Relaxed structures: Mg2Sn5

Films of Mg2Sn5 were cut with (100) or (101) faces. Each has the bulk's composition, and bare surfaces. The in-plane lattice was held at the bulk's, and all atoms relaxed.

Mg2Sn5 (P4/mbm), relaxed in r2SCAN:
{"group": "P4/mbm", "cell": {"a": 10.441, "c": 3.259}, "sites": [["Mg", "4g", 0.176, 0.676, 0], ["Sn", "2c", 0, 0.5, 0.5], ["Sn", "8j", 0.0688, 0.2025, 0.5]]}

The (100) surface of Mg2Sn5 (P4/mbm), 10.4 Å film, relaxed in r2SCAN:
14
Lattice="10.442 0 0 0 3.2587 0 0 0 22.4094" pbc="T T F"
Sn 6.049 1.629 6.46
Mg 8.418 0 7.51
Sn 0.445 1.629 8.041
Sn 3.6 1.629 8.26
Sn 6.638 1.629 9.47
Mg 1.864 0 10.313
Sn 9.534 1.629 10.927
Sn 4.313 1.629 11.482
Mg 7.085 0 12.096
Sn 1.417 1.629 12.939
Sn 8.821 1.629 14.149
Sn 5.666 1.629 14.368
Mg 3.197 0 14.9
Sn 0.828 1.629 15.95

The (101) surface of Mg2Sn5 (P4/mbm), 7.7 Å film, relaxed in r2SCAN:
35
Lattice="10.442 0 0 0 10.9386 0 0 0 20.4363" pbc="T T F"
Sn 9.777 8.461 6.555
Mg 8.539 2.825 6.92
Sn 2.064 10.017 7.046
Sn 5.202 10.483 7.204
Sn 8.35 0.021 7.461
Mg 1.785 7.029 7.544
Sn 0.142 4.625 7.906
Mg 6.947 8.152 7.95
Sn 0.836 1.641 8.047
Sn 5.971 2.212 8.572
Sn 7.513 5.158 8.577
Sn 3.167 3.652 8.926
Sn 4.374 6.6 8.943
Mg 3.393 0.71 9.381
Sn 9.661 7.424 9.393
Mg 8.943 2.404 9.939
Sn 2.16 8.774 10.011
Sn 5.221 9.487 10.218
Sn 8.282 10.199 10.426
Mg 1.499 5.631 10.497
Sn 0.781 0.611 11.044
Mg 7.049 7.325 11.055
Sn 6.068 1.435 11.493
Sn 7.275 4.382 11.511
Sn 2.929 2.877 11.859
Sn 4.47 5.823 11.864
Sn 9.606 6.394 12.389
Sn 10.3 3.41 12.53
Mg 3.495 10.821 12.486
Mg 8.657 1.006 12.893
Sn 2.092 8.014 12.976
Sn 5.24 8.491 13.232
Sn 8.378 8.957 13.39
Mg 1.903 5.21 13.517
Sn 0.665 10.512 13.882

The (101) surface of Mg2Sn5 (P4/mbm), 7.7 Å film, relaxed in PBEsol:
35
Lattice="10.3923 0 0 0 10.8851 0 0 0 20.4363" pbc="T T F"
Mg 8.419 3.001 6.868
Sn 9.803 8.58 6.916
Sn 2.13 9.882 6.936
Sn 5.238 10.383 7.208
Mg 1.936 6.896 7.455
Sn 8.216 0.204 7.592
Sn 0.758 1.643 7.805
Sn 0.077 4.721 7.984
Mg 7.027 8.143 8.066
Sn 5.932 2.25 8.558
Sn 3.055 3.723 8.667
Sn 7.41 5.174 8.854
Sn 4.471 6.588 8.957
Mg 3.367 0.745 9.218
Sn 9.634 7.341 9.652
Mg 8.86 2.434 9.882
Sn 2.137 8.746 9.877
Sn 5.196 9.44 10.218
Mg 1.532 5.561 10.554
Sn 8.255 10.135 10.559
Sn 0.758 0.655 10.785
Mg 7.026 7.25 11.219
Sn 5.921 1.407 11.479
Sn 2.982 2.821 11.582
Sn 7.337 4.273 11.769
Sn 4.46 5.746 11.878
Mg 3.365 10.738 12.371
Sn 10.315 3.274 12.452
Sn 9.634 6.353 12.631
Sn 2.176 7.792 12.844
Mg 8.457 1.099 12.982
Sn 5.154 8.497 13.228
Sn 8.262 8.999 13.5
Sn 0.59 10.301 13.52
Mg 1.973 4.994 13.568
